Relaxed structures: Cu6Sn5

Biaxial strain was applied to Cu6Sn5 in the (001) plane. Positive strain is tensile. The atoms and the rest of the lattice relaxed, so that the only stress is the imposed one.

Cu6Sn5 (C2/c), relaxed in r2SCAN:
{"group": "C2/c", "cell": {"a": 10.995, "b": 7.282, "c": 9.814, "beta": 98.42}, "sites": [["Cu", "4a", 0, 0, 0], ["Cu", "4e", 0, 0.1614, 0.75], ["Cu", "8f", 0.1013, 0.4749, 0.7036], ["Cu", "8f", 0.1937, 0.0048, 0.3913], ["Sn", "4e", 0, 0.1988, 0.25], ["Sn", "8f", 0.1083, 0.3374, 0.9706], ["Sn", "8f", 0.2137, 0.156, 0.643]]}

Cu6Sn5 (C2/c), relaxed in LDA:
{"group": "C2/c", "cell": {"a": 10.807, "b": 7.164, "c": 9.656, "beta": 98.42}, "sites": [["Cu", "4a", 0, 0, 0], ["Cu", "4e", 0, 0.1606, 0.25], ["Cu", "8f", 0.1014, 0.4732, 0.2039], ["Cu", "8f", 0.1934, 0.0047, 0.8905], ["Sn", "4e", 0, 0.2, 0.75], ["Sn", "8f", 0.1081, 0.3376, 0.4711], ["Sn", "8f", 0.2133, 0.1553, 0.1427]]}

Cu6Sn5 (C2/c), -3% biaxial strain in the (001) plane, relaxed in r2SCAN:
{"group": "C2/c", "cell": {"a": 10.666, "b": 7.063, "c": 10.121, "beta": 98.13}, "sites": [["Cu", "4a", 0, 0, 0], ["Cu", "4e", 0, 0.1656, 0.75], ["Cu", "8f", 0.102, 0.4767, 0.7021], ["Cu", "8f", 0.1933, 0.0025, 0.3918], ["Sn", "4e", 0, 0.1962, 0.25], ["Sn", "8f", 0.1054, 0.3417, 0.9696], ["Sn", "8f", 0.2142, 0.1512, 0.641]]}

Cu6Sn5 (C2/c), -3% biaxial strain in the (001) plane, relaxed in LDA:
{"group": "C2/c", "cell": {"a": 10.482, "b": 6.948, "c": 9.975, "beta": 98.1}, "sites": [["Cu", "4a", 0, 0, 0], ["Cu", "4e", 0, 0.1652, 0.75], ["Cu", "8f", 0.1022, 0.4754, 0.7023], ["Cu", "8f", 0.193, 0.0021, 0.3909], ["Sn", "4e", 0, 0.1971, 0.25], ["Sn", "8f", 0.1053, 0.3415, 0.9702], ["Sn", "8f", 0.2139, 0.1504, 0.6405]]}

Cu6Sn5 (C2/c), -1.5% biaxial strain in the (001) plane, relaxed in r2SCAN:
{"group": "C2/c", "cell": {"a": 10.831, "b": 7.172, "c": 9.942, "beta": 98.18}, "sites": [["Cu", "4a", 0, 0, 0], ["Cu", "4e", 0, 0.1629, 0.25], ["Cu", "8f", 0.1016, 0.4753, 0.203], ["Cu", "8f", 0.1935, 0.004, 0.8914], ["Sn", "4e", 0, 0.1979, 0.75], ["Sn", "8f", 0.107, 0.3397, 0.4702], ["Sn", "8f", 0.2139, 0.1532, 0.1421]]}

Cu6Sn5 (C2/c), -1.5% biaxial strain in the (001) plane, relaxed in LDA:
{"group": "C2/c", "cell": {"a": 10.644, "b": 7.056, "c": 9.791, "beta": 98.16}, "sites": [["Cu", "4a", 0, 0, 0], ["Cu", "4e", 0, 0.1623, 0.75], ["Cu", "8f", 0.1018, 0.4738, 0.7033], ["Cu", "8f", 0.1933, 0.0038, 0.3905], ["Sn", "4e", 0, 0.1989, 0.25], ["Sn", "8f", 0.1068, 0.3396, 0.9707], ["Sn", "8f", 0.2136, 0.1525, 0.6416]]}

Cu6Sn5 (C2/c), +1.5% biaxial strain in the (001) plane, relaxed in r2SCAN:
{"group": "C2/c", "cell": {"a": 11.161, "b": 7.39, "c": 9.706, "beta": 98.75}, "sites": [["Cu", "4a", 0, 0, 0], ["Cu", "4e", 0, 0.1601, 0.25], ["Cu", "8f", 0.1011, 0.475, 0.2042], ["Cu", "8f", 0.1938, 0.0052, 0.8912], ["Sn", "4e", 0, 0.1995, 0.75], ["Sn", "8f", 0.1095, 0.3352, 0.471], ["Sn", "8f", 0.2132, 0.159, 0.1437]]}

Cu6Sn5 (C2/c), +1.5% biaxial strain in the (001) plane, relaxed in LDA:
{"group": "C2/c", "cell": {"a": 10.968, "b": 7.271, "c": 9.543, "beta": 98.78}, "sites": [["Cu", "4a", 0, 0, 0], ["Cu", "4e", 0, 0.1593, 0.75], ["Cu", "8f", 0.1012, 0.4732, 0.7044], ["Cu", "8f", 0.1935, 0.0052, 0.3905], ["Sn", "4e", 0, 0.2007, 0.25], ["Sn", "8f", 0.1092, 0.3357, 0.9716], ["Sn", "8f", 0.2129, 0.1583, 0.6435]]}

Cu6Sn5 (C2/c), +3% biaxial strain in the (001) plane, relaxed in r2SCAN:
{"group": "C2/c", "cell": {"a": 11.326, "b": 7.5, "c": 9.599, "beta": 98.99}, "sites": [["Cu", "4a", 0, 0, 0], ["Cu", "4e", 0, 0.1589, 0.75], ["Cu", "8f", 0.101, 0.4758, 0.7051], ["Cu", "8f", 0.1938, 0.0054, 0.3912], ["Sn", "4e", 0, 0.1998, 0.25], ["Sn", "8f", 0.1108, 0.3332, 0.9714], ["Sn", "8f", 0.2126, 0.1622, 0.6442]]}

Cu6Sn5 (C2/c), +3% biaxial strain in the (001) plane, relaxed in LDA:
{"group": "C2/c", "cell": {"a": 11.131, "b": 7.378, "c": 9.433, "beta": 99.09}, "sites": [["Cu", "4a", 0, 0, 0], ["Cu", "4e", 0, 0.1578, 0.75], ["Cu", "8f", 0.101, 0.4737, 0.7051], ["Cu", "8f", 0.1935, 0.0056, 0.3905], ["Sn", "4e", 0, 0.2012, 0.25], ["Sn", "8f", 0.1105, 0.3339, 0.9719], ["Sn", "8f", 0.2123, 0.1614, 0.6441]]}

Cu6Sn5 (C2/c), +3% biaxial strain in the (001) plane, other dimensions held, relaxed in r2SCAN:
{"group": "C2/c", "cell": {"a": 11.326, "b": 7.5, "c": 9.819, "beta": 98.67}, "sites": [["Cu", "4a", 0, 0, 0], ["Cu", "4e", 0, 0.1613, 0.75], ["Cu", "8f", 0.1012, 0.4766, 0.7048], ["Cu", "8f", 0.1937, 0.0052, 0.3918], ["Sn", "4e", 0, 0.1978, 0.25], ["Sn", "8f", 0.1098, 0.3348, 0.9707], ["Sn", "8f", 0.2124, 0.1599, 0.6442]]}

Cu6Sn5 (C2/c), +3% biaxial strain in the (001) plane, other dimensions held, relaxed in LDA:
{"group": "C2/c", "cell": {"a": 11.131, "b": 7.378, "c": 9.665, "beta": 98.68}, "sites": [["Cu", "4a", 0, 0, 0], ["Cu", "4e", 0, 0.1605, 0.75], ["Cu", "8f", 0.1012, 0.4747, 0.705], ["Cu", "8f", 0.1934, 0.0052, 0.3911], ["Sn", "4e", 0, 0.1989, 0.25], ["Sn", "8f", 0.1093, 0.3355, 0.9711], ["Sn", "8f", 0.212, 0.159, 0.644]]}
